Computed properties of YHfPt6 (Amm2)

YHfPt6 was derived from YHfPt6 (P4/mmm) by rearranging the Y and Hf atoms into a pattern of space group Amm2.

We optimised the atoms and lattice with plane-wave r2SCAN in VASP, keeping the symmetry. For comparison we relaxed it with PBEsol (VASP) and the machine-learned potential MACE-MPA-0.

Computing times, on virtual CPUs of a shared Intel Xeon server
Method | k-points | One run
r2SCAN (VASP) | 6×4×6 | 5.9 min on 16 CPUs
PBEsol (VASP) | 6×4×6 | 3.2 min on 16 CPUs
MACE-MPA-0 | n/a | under 1 s on 1 CPU
One run is the wall time to compute the 24-atom cell from scratch, at fixed geometry with those k-points, plus any analysis of its bands, orbitals and charges, which differs between methods.

The density of states is a broadened average over interpolated bands, and can be 20% or more from the value at the Fermi level itself. The k-mesh alone can make changes of about 3% in the density of states, so its trend here is hardly resolved.

The crystal is orthorhombic, Amm2 (No. 38), with a = 8.098 Å, b = 5.724 Å, c = 17.182 Å. Its sites are Y 2a (0, 0, 0.9986), 2a (0, 0, 0.3341), 2b (1/2, 0, 0.0006); Hf 2a (0, 0, 0.6665), 2b (1/2, 0, 0.3344), 2b (1/2, 0, 0.6657); Pt 2a (0, 0, 0.5032), 2a (0, 0, 0.8289), 2a (0, 0, 0.1670), 2b (1/2, 0, 0.5012), 2b (1/2, 0, 0.8297), 2b (1/2, 0, 0.1701), 8f (0.256, 0.247, 0.4148), 8f (0.255, 0.253, 0.2487), 8f (0.250, 0.256, 0.0865).

Property | r2SCAN | PBEsol | MACE-MPA-0
Formation energy (eV/atom) | −1.136 | −1.074 | −1.067
Volume per atom (Å³) | 16.59 | 16.22 | 17.02
Bulk modulus (GPa) | n/a | n/a | 217
Density of states within 0.4 eV of E_F (states/eV per atom) | 0.46 | 0.46 | n/a

It has no band gap in r2SCAN, and the states at the Fermi level are mainly Pt d.

At 0 K, MACE-MPA-0 finds no imaginary vibration in a supercell of 48 atoms. In r2SCAN another ordering, of space group Cmmm, lies 4 meV/atom lower.